LaGe2NbO6 (Amm2)

LaGe2NbO6 was modelled from LaPb2NbO6 (Amm2; itself made from PbZrO3 by substitution) by replacing Pb by Ge.

The geometry is from PBE (VASP, 520 eV cutoff) under symmetry constraints. Single-point runs followed with the hybrid HSE06@PBE (GPAW) and r2SCAN (VASP). Values from the machine-learned potential SevenNet-0+D3(BJ) follow a separate relaxation.

Computing times, on virtual CPUs of a shared server
Method | k-points | One run
PBE (VASP) | 3×5×5 | not given
r2SCAN (VASP) | 3×5×5 | not given
HSE06@PBE (GPAW) | 2×3×3 | 19 min on 2 CPUs
SevenNet-0+D3(BJ) | n/a | under 1 s on 1 CPU
One run is the wall time to compute the 10-atom cell from scratch, at fixed geometry with those k-points, plus any analysis of its bands, orbitals and charges, which differs between methods.

A machine-learned potential finds that this structure, once disturbed, distorts and gains at least 32 meV per atom. The HSE06@PBE k-mesh misses a band edge, which was reached by a step of 0.20 eV along the PBE bands.

{"space_group": "Amm2 (No. 38)", "abc_angstrom": [7.966, 6.771, 6.488], "angles": [90, 90, 90], "sites": [["O", "4d", 0, 0.2093, 0.3286], ["O", "4c", 0.2336, 0, 0.6115], ["O", "4e", 0.5, 0.3152, 0.3047], ["Nb", "2a", 0, 0, 0.4964], ["La", "2b", 0.5, 0, 0.4514], ["Ge", "4c", 0.3074, 0, 0.8882]]}

La has 6 O at 2.34 to 2.61 Å; Nb has 4 O at 1.79 to 2.01 Å; Ge has 3 O at 1.89 to 2.05 Å.

At 0 K, SevenNet-0+D3(BJ) finds almost no stiffness against one strain.

Property | PBE | HSE06@PBE | SevenNet-0+D3(BJ) | r2SCAN
Band gap (eV) | 3.08 | 4.35 | n/a | 3.44
Formation energy (eV/atom) | −2.202 | n/a | −2.193 | n/a
Volume per atom (Å³) | 17.50 | n/a | 17.10 | n/a

In PBE the gap is nearly direct; the valence edge is mainly O p; the conduction edge is mainly Ge p, La f and La d.